Relaxed structures: HgS

In HgS, one Hg atom in 16 was replaced by Pd, Pt or Pb. All runs used one cell of 32 atoms, in which the atoms and the lattice relaxed.

Pd substituting for Hg in HgS (F-43m), 1 in 16, spin-polarized, relaxed in r2SCAN (our DFT code):
{"group": "I-43m", "cell": {"a": 11.801}, "sites": [["Hg", "6b", 0, 0, 0.5], ["Hg", "24g", 0.0035, 0.2481, 0.7519], ["Pd", "2a", 0, 0, 0], ["S", "8c", 0.117, 0.117, 0.883], ["S", "24g", 0.1256, 0.1256, 0.3742]]}

Pd substituting for Hg in HgS (F-43m), 1 in 16, spin-polarized, relaxed in PBEsol (our DFT code) (doubtful):
{"group": "I-43m", "cell": {"a": 11.682}, "sites": [["Hg", "6b", 0, 0, 0.5], ["Hg", "24g", 0.0048, 0.2475, 0.7525], ["Pd", "2a", 0, 0, 0], ["S", "8c", 0.1156, 0.1156, 0.8844], ["S", "24g", 0.1254, 0.1254, 0.3735]]}

Pd substituting for Hg in HgS (F-43m), 1 in 16, spin-polarized, relaxed in r2SCAN+rVV10 (our DFT code):
{"group": "I-43m", "cell": {"a": 11.733}, "sites": [["Hg", "6b", 0, 0, 0.5], ["Hg", "24g", 0.004, 0.2481, 0.7519], ["Pd", "2a", 0, 0, 0], ["S", "8c", 0.1169, 0.1169, 0.8831], ["S", "24g", 0.1255, 0.1255, 0.3739]]}

Pt substituting for Hg in HgS (F-43m), 1 in 16, spin-polarized, relaxed in r2SCAN (our DFT code):
{"group": "I-43m", "cell": {"a": 11.803}, "sites": [["Hg", "6b", 0, 0, 0.5], ["Hg", "24g", 0.0039, 0.2484, 0.7516], ["Pt", "2a", 0, 0, 0], ["S", "8c", 0.1153, 0.1153, 0.8847], ["S", "24g", 0.1254, 0.1254, 0.3737]]}

Pt substituting for Hg in HgS (F-43m), 1 in 16, spin-polarized, relaxed in PBEsol (our DFT code) (doubtful):
{"group": "I-43m", "cell": {"a": 11.689}, "sites": [["Hg", "6b", 0, 0, 0.5], ["Hg", "24g", 0.005, 0.2481, 0.7519], ["Pt", "2a", 0, 0, 0], ["S", "8c", 0.1144, 0.1144, 0.8856], ["S", "24g", 0.1252, 0.1252, 0.373]]}

Pt substituting for Hg in HgS (F-43m), 1 in 16, spin-polarized, relaxed in r2SCAN+rVV10 (our DFT code):
{"group": "I-43m", "cell": {"a": 11.735}, "sites": [["Hg", "6b", 0, 0, 0.5], ["Hg", "24g", 0.0046, 0.2486, 0.7514], ["Pt", "2a", 0, 0, 0], ["S", "8c", 0.1154, 0.1154, 0.8846], ["S", "24g", 0.1252, 0.1252, 0.3734]]}

Pb substituting for Hg in HgS (F-43m), 1 in 16, relaxed in r2SCAN (our DFT code):
{"group": "I-43m", "cell": {"a": 11.931}, "sites": [["Hg", "6b", 0, 0, 0.5], ["Hg", "24g", 0.0026, 0.2524, 0.2524], ["Pb", "2a", 0, 0, 0], ["S", "8c", 0.136, 0.136, 0.864], ["S", "24g", 0.1239, 0.1239, 0.375]]}

Pb substituting for Hg in HgS (F-43m), 1 in 16, relaxed in PBEsol (our DFT code):
{"group": "I-43m", "cell": {"a": 11.826}, "sites": [["Hg", "6b", 0, 0, 0.5], ["Hg", "24g", 0.0029, 0.2522, 0.2522], ["Pb", "2a", 0, 0, 0], ["S", "8c", 0.136, 0.136, 0.864], ["S", "24g", 0.1241, 0.1241, 0.3753]]}

Pb substituting for Hg in HgS (F-43m), 1 in 16, relaxed in AM05 (VASP):
{"group": "I-43m", "cell": {"a": 11.887}, "sites": [["Hg", "6b", 0, 0, 0.5], ["Hg", "24g", 0.0023, 0.2522, 0.2522], ["Pb", "2a", 0, 0, 0], ["S", "8c", 0.1356, 0.1356, 0.8644], ["S", "24g", 0.124, 0.124, 0.375]]}

Pb substituting for Hg in HgS (F-43m), 1 in 16, relaxed in r2SCAN+rVV10 (our DFT code):
{"group": "I-43m", "cell": {"a": 11.862}, "sites": [["Hg", "6b", 0, 0, 0.5], ["Hg", "24g", 0.0033, 0.2522, 0.2522], ["Pb", "2a", 0, 0, 0], ["S", "8c", 0.1362, 0.1362, 0.8638], ["S", "24g", 0.124, 0.124, 0.3753]]}

Pb substituting for Hg in HgS (F-43m), 1 in 16, relaxed in HSE06 (our DFT code):
{"group": "I-43m", "cell": {"a": 11.922}, "sites": [["Hg", "6b", 0, 0, 0.5], ["Hg", "24g", 0.0016, 0.2526, 0.2526], ["Pb", "2a", 0, 0, 0], ["S", "8c", 0.1361, 0.1361, 0.8639], ["S", "24g", 0.1237, 0.1237, 0.3746]]}

Pb substituting for Hg in HgS (F-43m), 1 in 16, relaxed in HISS (our DFT code):
{"group": "I-43m", "cell": {"a": 11.837}, "sites": [["Hg", "6b", 0, 0, 0.5], ["Hg", "24g", 0.0019, 0.2526, 0.2526], ["Pb", "2a", 0, 0, 0], ["S", "8c", 0.1366, 0.1366, 0.8634], ["S", "24g", 0.1237, 0.1237, 0.3747]]}
